Relaxed structures: Ba4SeTe3

In Ba4SeTe3, every Ba atom was replaced by Ca or Sr. Each began in the structure of Ba4SeTe3, and the atoms and the lattice relaxed within its symmetry.

Ba4SeTe3 (Cmmm), relaxed in HSE06 (our DFT code):
{"group": "Cmmm", "cell": {"a": 9.829, "b": 13.89, "c": 4.907}, "sites": [["Ba", "4g", 0.2406, 0, 0], ["Ba", "4j", 0, 0.2449, 0.5], ["Se", "2d", 0, 0, 0.5], ["Te", "2c", 0, 0.5, 0.5], ["Te", "4e", 0.25, 0.25, 0]]}

Ba4SeTe3 (Cmmm), relaxed in WC (GPAW):
{"group": "Cmmm", "cell": {"a": 9.71, "b": 13.722, "c": 4.848}, "sites": [["Ba", "4g", 0.2403, 0, 0], ["Ba", "4j", 0, 0.2448, 0.5], ["Se", "2d", 0, 0, 0.5], ["Te", "2c", 0, 0.5, 0.5], ["Te", "4e", 0.25, 0.25, 0]]}

Ba4SeTe3 (Cmmm), relaxed in CAM-B3LYP (our DFT code):
{"group": "Cmmm", "cell": {"a": 9.911, "b": 14.01, "c": 4.95}, "sites": [["Ba", "4g", 0.2409, 0, 0], ["Ba", "4j", 0, 0.2451, 0.5], ["Se", "2d", 0, 0, 0.5], ["Te", "2c", 0, 0.5, 0.5], ["Te", "4e", 0.25, 0.25, 0]]}

Ca4SeTe3 (Cmmm), relaxed in HSE06 (our DFT code):
{"group": "Cmmm", "cell": {"a": 8.88, "b": 12.546, "c": 4.434}, "sites": [["Ca", "4g", 0.2395, 0, 0], ["Ca", "4j", 0, 0.2442, 0.5], ["Se", "2d", 0, 0, 0.5], ["Te", "2c", 0, 0.5, 0.5], ["Te", "4e", 0.25, 0.25, 0]]}

Ca4SeTe3 (Cmmm), relaxed in WC (GPAW):
{"group": "Cmmm", "cell": {"a": 8.775, "b": 12.397, "c": 4.381}, "sites": [["Ca", "4g", 0.2391, 0, 0], ["Ca", "4j", 0, 0.244, 0.5], ["Se", "2d", 0, 0, 0.5], ["Te", "2c", 0, 0.5, 0.5], ["Te", "4e", 0.25, 0.25, 0]]}

Ca4SeTe3 (Cmmm), relaxed in CAM-B3LYP (our DFT code):
{"group": "Cmmm", "cell": {"a": 8.913, "b": 12.597, "c": 4.45}, "sites": [["Ca", "4g", 0.24, 0, 0], ["Ca", "4j", 0, 0.2445, 0.5], ["Se", "2d", 0, 0, 0.5], ["Te", "2c", 0, 0.5, 0.5], ["Te", "4e", 0.25, 0.25, 0]]}

Sr4SeTe3 (Cmmm), relaxed in WC (GPAW):
{"group": "Cmmm", "cell": {"a": 9.221, "b": 13.03, "c": 4.604}, "sites": [["Se", "2d", 0, 0, 0.5], ["Sr", "4g", 0.2399, 0, 0], ["Sr", "4j", 0, 0.2445, 0.5], ["Te", "2c", 0, 0.5, 0.5], ["Te", "4e", 0.25, 0.25, 0]]}

Sr4SeTe3 (Cmmm), relaxed in CAM-B3LYP (our DFT code):
{"group": "Cmmm", "cell": {"a": 9.381, "b": 13.259, "c": 4.684}, "sites": [["Se", "2d", 0, 0, 0.5], ["Sr", "4g", 0.2405, 0, 0], ["Sr", "4j", 0, 0.2449, 0.5], ["Te", "2c", 0, 0.5, 0.5], ["Te", "4e", 0.25, 0.25, 0]]}

Sr4SeTe3 (Cmmm), held on the lattice of Ba4SeTe3, relaxed in HSE06 (our DFT code):
{"group": "Cmmm", "cell": {"a": 9.828, "b": 13.89, "c": 4.907}, "sites": [["Se", "2d", 0, 0, 0.5], ["Sr", "4g", 0.2415, 0, 0], ["Sr", "4j", 0, 0.2451, 0.5], ["Te", "2c", 0, 0.5, 0.5], ["Te", "4e", 0.25, 0.25, 0]]}

Sr4SeTe3 (Cmmm), held on the lattice of Ba4SeTe3, relaxed in PBEsol (our DFT code):
{"group": "Cmmm", "cell": {"a": 9.689, "b": 13.692, "c": 4.837}, "sites": [["Se", "2d", 0, 0, 0.5], ["Sr", "4g", 0.241, 0, 0], ["Sr", "4j", 0, 0.2449, 0.5], ["Te", "2c", 0, 0.5, 0.5], ["Te", "4e", 0.25, 0.25, 0]]}

Sr4SeTe3 (Cmmm), held on the lattice of Ba4SeTe3, relaxed in r2SCAN (our DFT code):
{"group": "Cmmm", "cell": {"a": 9.851, "b": 13.922, "c": 4.92}, "sites": [["Se", "2d", 0, 0, 0.5], ["Sr", "4g", 0.2414, 0, 0], ["Sr", "4j", 0, 0.245, 0.5], ["Te", "2c", 0, 0.5, 0.5], ["Te", "4e", 0.25, 0.25, 0]]}

Sr4SeTe3 (Cmmm), held on the lattice of Ba4SeTe3, relaxed in WC (GPAW):
{"group": "Cmmm", "cell": {"a": 9.71, "b": 13.722, "c": 4.848}, "sites": [["Se", "2d", 0, 0, 0.5], ["Sr", "4g", 0.2411, 0, 0], ["Sr", "4j", 0, 0.245, 0.5], ["Te", "2c", 0, 0.5, 0.5], ["Te", "4e", 0.25, 0.25, 0]]}

Sr4SeTe3 (Cmmm), held on the lattice of Ba4SeTe3, relaxed in CAM-B3LYP (our DFT code):
{"group": "Cmmm", "cell": {"a": 9.912, "b": 14.01, "c": 4.948}, "sites": [["Se", "2d", 0, 0, 0.5], ["Sr", "4g", 0.242, 0, 0], ["Sr", "4j", 0, 0.2453, 0.5], ["Te", "2c", 0, 0.5, 0.5], ["Te", "4e", 0.25, 0.25, 0]]}
